Monoclinic Pt4Si3Ge from first principles

Pt4Si3Ge was built from NiSi (Pnma) by replacing Ni by Pt, then replacing 25% of the Si by Ge in an ordered pattern.

The geometry is from PBEsol (420 eV cutoff) under symmetry constraints. Values from the machine-learned potential PET-OMat-S follow a separate relaxation.

Computing times, on virtual CPUs of a shared Intel Xeon (Granite Rapids) server
Method | k-points | One run
PBEsol | 7×11×7 | 4.9 min on 1 CPU
r2SCAN+SOC | 7×11×7 | 11 min on 2 CPUs
PET-OMat-S | n/a | under 1 s on 1 CPU
One run is the wall time to compute the 8-atom cell from scratch, at fixed geometry with those k-points, plus any analysis of its bands, orbitals and charges, which differs between methods.

The density of states is a broadened average over interpolated bands, and can be 20% or more from the value at the Fermi level itself.

data_Pt4Si3Ge
_symmetry_space_group_name_H-M 'Pm'
_symmetry_Int_Tables_number 6
_cell_length_a 5.629
_cell_length_b 3.629
_cell_length_c 5.959
_cell_angle_alpha 90
_cell_angle_beta 90.19
_cell_angle_gamma 90
loop_
_atom_site_label
_atom_site_fract_x
_atom_site_fract_y
_atom_site_fract_z
Ge1 0.8197 0 0.4121
Si1 0.1802 0.5 0.586
Si2 0.32 0 0.0856
Si3 0.6798 0.5 0.9175
Pt1 0.4914 0.5 0.3071
Pt2 0.4991 0 0.702
Pt3 0.0043 0.5 0.1812
Pt4 0.0055 0 0.8084

Property | Method and value
Formation energy (eV/atom) | PBEsol gives −0.674, PET-OMat-S gives −0.610
Volume per atom (Å³) | PBEsol gives 15.22, PET-OMat-S gives 15.70
Density of states within 0.4 eV of E_F (states/eV per atom) | PBEsol gives 0.25

It has no band gap in PBEsol.

At 0 K, PET-OMat-S finds it unstable, with imaginary vibration at the zone centre (down to 30i cm⁻¹). Its PBEsol energy of mixing from PtSi and PtGe in the Pnma structure is +4 meV/atom.